Relaxed structures: PdNiGe

In PdNiGe, one Ni atom in 8 was replaced by Cd, In or Pb. All runs used one cell of 24 atoms, in which the atoms and the lattice relaxed.

Cd substituting for Ni in PdNiGe (P4/nmm), 1 in 8, relaxed in r2SCAN:
{"group": "I-4m2", "cell": {"a": 7.334, "c": 12.514}, "sites": [["Cd", "2a", 0, 0, 0], ["Ge", "8i", 0, 0.2549, 0.6216], ["Ge", "8i", 0, 0.2801, 0.1316], ["Ni", "2b", 0, 0, 0.5], ["Ni", "4f", 0, 0.5, 0.5024], ["Ni", "8g", 0.2489, 0.2489, 0.5], ["Pd", "8i", 0, 0.2306, 0.3233], ["Pd", "8i", 0, 0.2492, 0.8201]]}

Cd substituting for Ni in PdNiGe (P4/nmm), 1 in 8, relaxed in PBEsol:
{"group": "I-4m2", "cell": {"a": 7.273, "c": 12.499}, "sites": [["Cd", "2a", 0, 0, 0], ["Ge", "8i", 0, 0.2565, 0.6223], ["Ge", "8i", 0, 0.2797, 0.133], ["Ni", "2b", 0, 0, 0.5], ["Ni", "4f", 0, 0.5, 0.5014], ["Ni", "8g", 0.2493, 0.2493, 0.5], ["Pd", "8i", 0, 0.2283, 0.3239], ["Pd", "8i", 0, 0.2476, 0.8201]]}

Cd substituting for Ni in PdNiGe (P4/nmm), 1 in 8, relaxed in HSE06:
{"group": "I-4m2", "cell": {"a": 7.29, "c": 12.568}, "sites": [["Cd", "2a", 0, 0, 0], ["Ge", "8i", 0, 0.2545, 0.6213], ["Ge", "8i", 0, 0.2813, 0.131], ["Ni", "2b", 0, 0, 0.5], ["Ni", "4f", 0, 0.5, 0.5029], ["Ni", "8g", 0.2491, 0.2491, 0.5], ["Pd", "8i", 0, 0.2312, 0.3212], ["Pd", "8i", 0, 0.2494, 0.8188]]}

In substituting for Ni in PdNiGe (P4/nmm), 1 in 8, relaxed in r2SCAN:
{"group": "I-4m2", "cell": {"a": 7.361, "c": 12.51}, "sites": [["Ge", "8i", 0, 0.2566, 0.6209], ["Ge", "8i", 0, 0.2869, 0.1356], ["In", "2a", 0, 0, 0], ["Ni", "2b", 0, 0, 0.5], ["Ni", "4f", 0, 0.5, 0.5013], ["Ni", "8g", 0.2484, 0.2484, 0], ["Pd", "8i", 0, 0.2227, 0.3253], ["Pd", "8i", 0, 0.2505, 0.8213]]}

In substituting for Ni in PdNiGe (P4/nmm), 1 in 8, relaxed in PBEsol:
{"group": "I-4m2", "cell": {"a": 7.301, "c": 12.495}, "sites": [["Ge", "8i", 0, 0.259, 0.6214], ["Ge", "8i", 0, 0.287, 0.1376], ["In", "2a", 0, 0, 0], ["Ni", "2b", 0, 0, 0.5], ["Ni", "4f", 0, 0.5, 0.0001], ["Ni", "8g", 0.2479, 0.2479, 0], ["Pd", "8i", 0, 0.2201, 0.3262], ["Pd", "8i", 0, 0.2485, 0.821]]}

In substituting for Ni in PdNiGe (P4/nmm), 1 in 8, relaxed in HSE06:
{"group": "I-4m2", "cell": {"a": 7.306, "c": 12.596}, "sites": [["Ge", "8i", 0, 0.2569, 0.6201], ["Ge", "8i", 0, 0.2886, 0.1358], ["In", "2a", 0, 0, 0], ["Ni", "2b", 0, 0, 0.5], ["Ni", "4f", 0, 0.5, 0.501], ["Ni", "8g", 0.2475, 0.2475, 0], ["Pd", "8i", 0, 0.2219, 0.3232], ["Pd", "8i", 0, 0.2504, 0.8195]]}

Pb substituting for Ni in PdNiGe (P4/nmm), 1 in 8, relaxed in r2SCAN:
{"group": "I-4m2", "cell": {"a": 7.412, "c": 12.565}, "sites": [["Ge", "8i", 0, 0.2596, 0.6194], ["Ge", "8i", 0, 0.2976, 0.1411], ["Ni", "2b", 0, 0, 0.5], ["Ni", "4f", 0, 0.5, 0.0012], ["Ni", "8g", 0.2488, 0.2488, 0], ["Pb", "2a", 0, 0, 0], ["Pd", "8i", 0, 0.2129, 0.3264], ["Pd", "8i", 0, 0.2583, 0.8196]]}

Pb substituting for Ni in PdNiGe (P4/nmm), 1 in 8, relaxed in PBEsol:
{"group": "I-4m2", "cell": {"a": 7.345, "c": 12.558}, "sites": [["Ge", "8i", 0, 0.2626, 0.6199], ["Ge", "8i", 0, 0.2966, 0.1437], ["Ni", "2b", 0, 0, 0.5], ["Ni", "4f", 0, 0.5, 0.0034], ["Ni", "8g", 0.2485, 0.2485, 0], ["Pb", "2a", 0, 0, 0], ["Pd", "8i", 0, 0.2105, 0.328], ["Pd", "8i", 0, 0.2548, 0.8193]]}

Pb substituting for Ni in PdNiGe (P4/nmm), 1 in 8, relaxed in HSE06:
{"group": "I-4m2", "cell": {"a": 7.332, "c": 12.705}, "sites": [["Ge", "8i", 0, 0.2616, 0.6181], ["Ge", "8i", 0, 0.2982, 0.1431], ["Ni", "2b", 0, 0, 0.5], ["Ni", "4f", 0, 0.5, 0.0038], ["Ni", "8g", 0.2464, 0.2464, 0], ["Pb", "2a", 0, 0, 0], ["Pd", "8i", 0, 0.2114, 0.3253], ["Pd", "8i", 0, 0.2562, 0.8174]]}
